Relaxed structures: MgGeAs2

In MgGeAs2 at 1.5 GPa, every As atom was replaced by P or Sb. Each began in the structure of MgGeAs2, and the atoms and the lattice relaxed at 1.5 GPa within its symmetry.

MgGeAs2 (I-42d), at 1.5 GPa, relaxed in LDA+SOC (our DFT code):
{"group": "I-42d", "cell": {"a": 5.87, "c": 10.839}, "sites": [["As", "8d", 0.2266, 0.75, 0.625], ["Ge", "4b", 0, 0, 0.5], ["Mg", "4a", 0, 0, 0]]}

MgGeAs2 (I-42d), at 1.5 GPa, relaxed in MS-B86bl (VASP):
{"group": "I-42d", "cell": {"a": 5.975, "c": 11.038}, "sites": [["As", "8d", 0.2241, 0.75, 0.625], ["Ge", "4b", 0, 0, 0.5], ["Mg", "4a", 0, 0, 0]]}

MgGeAs2 (I-42d), at 1.5 GPa, relaxed in PBEsol+D3(BJ) (SIESTA):
{"group": "I-42d", "cell": {"a": 5.92, "c": 10.901}, "sites": [["As", "8d", 0.2282, 0.75, 0.625], ["Ge", "4b", 0, 0, 0.5], ["Mg", "4a", 0, 0, 0]]}

MgGeP2 (I-42d), at 1.5 GPa, relaxed in PBEsol (VASP):
{"group": "I-42d", "cell": {"a": 5.739, "c": 10.426}, "sites": [["Ge", "4b", 0, 0, 0.5], ["Mg", "4a", 0, 0, 0], ["P", "8d", 0.2204, 0.75, 0.625]]}

MgGeP2 (I-42d), at 1.5 GPa, relaxed in LDA+SOC (our DFT code):
{"group": "I-42d", "cell": {"a": 5.686, "c": 10.382}, "sites": [["Ge", "4b", 0, 0, 0.5], ["Mg", "4a", 0, 0, 0], ["P", "8d", 0.2214, 0.75, 0.625]]}

MgGeP2 (I-42d), at 1.5 GPa, relaxed in PBEsol+D3(BJ) (SIESTA):
{"group": "I-42d", "cell": {"a": 5.735, "c": 10.387}, "sites": [["Ge", "4b", 0, 0, 0.5], ["Mg", "4a", 0, 0, 0], ["P", "8d", 0.2228, 0.75, 0.625]]}

MgGeSb2 (I-42d), at 1.5 GPa, relaxed in HSE06 (our DFT code):
{"group": "I-42d", "cell": {"a": 6.364, "c": 11.999}, "sites": [["Ge", "4b", 0, 0, 0.5], ["Mg", "4a", 0, 0, 0], ["Sb", "8d", 0.2284, 0.75, 0.625]]}

MgGeSb2 (I-42d), at 1.5 GPa, relaxed in PBEsol (VASP):
{"group": "I-42d", "cell": {"a": 6.366, "c": 11.916}, "sites": [["Ge", "4b", 0, 0, 0.5], ["Mg", "4a", 0, 0, 0], ["Sb", "8d", 0.2293, 0.75, 0.625]]}

MgGeSb2 (I-42d), at 1.5 GPa, relaxed in r2SCAN (our DFT code):
{"group": "I-42d", "cell": {"a": 6.37, "c": 12.012}, "sites": [["Ge", "4b", 0, 0, 0.5], ["Mg", "4a", 0, 0, 0], ["Sb", "8d", 0.2291, 0.75, 0.625]]}

MgGeSb2 (I-42d), at 1.5 GPa, relaxed in LDA+SOC (our DFT code):
{"group": "I-42d", "cell": {"a": 6.293, "c": 11.841}, "sites": [["Ge", "4b", 0, 0, 0.5], ["Mg", "4a", 0, 0, 0], ["Sb", "8d", 0.2303, 0.75, 0.625]]}

MgGeSb2 (I-42d), at 1.5 GPa, relaxed in MS-B86bl (VASP):
{"group": "I-42d", "cell": {"a": 6.407, "c": 12.116}, "sites": [["Ge", "4b", 0, 0, 0.5], ["Mg", "4a", 0, 0, 0], ["Sb", "8d", 0.2274, 0.75, 0.625]]}

MgGeSb2 (I-42d), at 1.5 GPa, relaxed in PBEsol+D3(BJ) (SIESTA):
{"group": "I-42d", "cell": {"a": 6.353, "c": 11.817}, "sites": [["Ge", "4b", 0, 0, 0.5], ["Mg", "4a", 0, 0, 0], ["Sb", "8d", 0.2309, 0.75, 0.625]]}
